Relaxed structures: Co6PtNi2Al3

One point defect at a time was put into Co6PtNi2Al3: Co vacancy (next to 4 Al, 4 Co, 3 Ni and 1 Pt); Ni vacancy. The perfect cell has 24 atoms. Its lattice was held, and the atoms relaxed.

Co6PtNi2Al3 (C2/m), spin-polarized, relaxed in PBEsol:
{"group": "C2/m", "cell": {"a": 12.36, "b": 5.051, "c": 4.4, "beta": 90.7}, "sites": [["Al", "2a", 0, 0, 0], ["Al", "4i", 0.1665, 0.5, 0.3454], ["Co", "4h", 0, 0.236, 0.5], ["Co", "8j", 0.1707, 0.2426, 0.8331], ["Ni", "4i", 0.1673, 0, 0.3327], ["Pt", "2b", 0, 0.5, 0]]}

Co6PtNi2Al3 (started in C2/m), spin-polarized, relaxed in r2SCAN (doubtful):
{"group": "P-1", "cell": {"a": 4.617, "b": 4.956, "c": 6.752, "alpha": 111.53, "beta": 95.4, "gamma": 90.0}, "sites": [["Al", "1a", 0, 0, 0], ["Al", "2i", 0.3431, 0.6698, 0.3395], ["Co", "2i", 0.1688, 0.0757, 0.6606], ["Co", "2i", 0.1688, 0.5846, 0.6606], ["Co", "2i", 0.5, 0.7591, 0], ["Ni", "2i", 0.3304, 0.166, 0.3318], ["Pt", "1c", 0, 0.5, 0]]}

A neutral Co vacancy (next to 4 Al, 4 Co, 3 Ni and 1 Pt) in Co6PtNi2Al3 (C2/m), 24-atom cell, spin-polarized, relaxed in PBEsol:
23
Lattice="6.18 -2.5254 0.0485 0.0192 5.0509 4.3995 0.0192 -5.0509 4.3995" pbc="T T T"
Co 2.119 -1.319 0.755
Ni 4.122 -2.521 1.483
Co 0.031 -1.185 2.213
Co 6.086 -1.307 2.283
Al 2.077 -2.595 2.977
Ni 2.044 -0.034 2.955
Co 4.141 -3.753 3.664
Co 4.06 -1.302 3.677
Co 4.09 1.325 3.662
Al 0.11 -5.021 4.444
Pt 0.02 2.535 4.407
Pt 0.032 -2.526 4.453
Al 6.196 -2.507 4.467
Co 2.137 -1.177 5.146
Co 2.134 1.236 5.15
Al 4.021 -4.964 5.894
Ni 4.165 -2.471 5.879
Al 4.169 0.021 5.932
Co 0.034 -1.2 6.616
Co 0.047 1.195 6.639
Al 2.076 -2.614 7.177
Ni 2.131 -0.055 7.347
Co 4.107 -1.292 8.103

A neutral Co vacancy (next to 4 Al, 4 Co, 3 Ni and 1 Pt) in Co6PtNi2Al3 (C2/m), 24-atom cell, spin-polarized, relaxed in r2SCAN (doubtful):
23
Lattice="6.2722 -2.4779 0.3348 0.2217 4.9558 4.6118 0.2217 -4.9558 4.6118" pbc="T T T"
Co 2.163 -1.243 0.904
Ni 4.252 -2.415 1.758
Co 0.123 -1.188 2.314
Co 6.357 -1.281 2.64
Al 2.244 -2.588 3.187
Ni 2.22 -0.115 3.246
Co 4.344 1.285 4.043
Co 4.308 -3.665 4.07
Co 4.31 -1.24 4.054
Al 0.277 -4.912 4.62
Pt 0.248 2.501 4.61
Al 6.461 -2.448 4.93
Pt 6.478 -4.925 4.994
Co 2.406 -1.268 5.509
Co 2.395 1.194 5.497
Al 4.315 -4.83 6.355
Ni 4.534 -2.387 6.396
Al 4.457 0.06 6.38
Co 0.352 -1.204 6.925
Co 0.365 1.211 6.942
Al 2.484 -2.617 7.65
Ni 2.498 -0.113 7.783
Co 4.544 -1.227 8.677

A neutral Ni vacancy in Co6PtNi2Al3 (C2/m), 24-atom cell, spin-polarized, relaxed in PBEsol:
23
Lattice="6.18 -2.5254 0.0485 0.0192 5.0509 4.3995 0.0192 -5.0509 4.3995" pbc="T T T"
Co 2.109 -1.215 0.699
Ni 4.081 -2.487 1.523
Al 4.044 0.006 1.622
Co 6.166 -3.684 2.214
Co 6.14 -1.32 2.221
Al 2.051 -2.428 2.892
Al 2.088 2.423 2.882
Co 4.068 -3.736 3.703
Co 4.107 -1.327 3.744
Co 4.102 1.302 3.752
Pt 6.179 -5.023 4.427
Al 0.092 -0.002 4.357
Pt 0.057 2.5 4.378
Co 2.116 -3.824 5.098
Co 2.156 -1.237 5.179
Co 2.156 1.223 5.187
Ni 4.155 -2.564 5.923
Al 4.184 -0.005 5.971
Co 0.046 -1.213 6.59
Co 0.054 1.183 6.584
Ni 2.102 -0.005 7.337
Co 4.09 -1.304 8.11
Al 6.198 -2.521 8.827

A neutral Ni vacancy in Co6PtNi2Al3 (C2/m), 24-atom cell, spin-polarized, relaxed in r2SCAN (doubtful):
23
Lattice="6.2722 -2.4779 0.3348 0.2217 4.9558 4.6118 0.2217 -4.9558 4.6118" pbc="T T T"
Al 6.267 -2.469 0.353
Co 2.143 -1.214 0.86
Ni 4.218 -2.424 1.76
Al 4.081 0 1.909
Co 6.339 -3.672 2.605
Co 6.344 -1.244 2.604
Al 2.261 -2.36 3.183
Al 2.325 2.348 3.153
Co 4.293 -3.696 4.047
Co 4.354 -1.269 4.091
Co 4.373 1.249 4.088
Al 0.382 0.005 4.545
Pt 0.272 2.448 4.576
Pt 6.44 -4.91 4.927
Co 2.346 -3.718 5.461
Co 2.408 -1.239 5.545
Co 2.422 1.228 5.545
Ni 4.51 -2.538 6.347
Al 4.477 -0.004 6.422
Co 0.34 -1.211 6.907
Co 0.332 1.188 6.907
Ni 2.438 -0.009 7.795
Co 4.532 -1.267 8.661
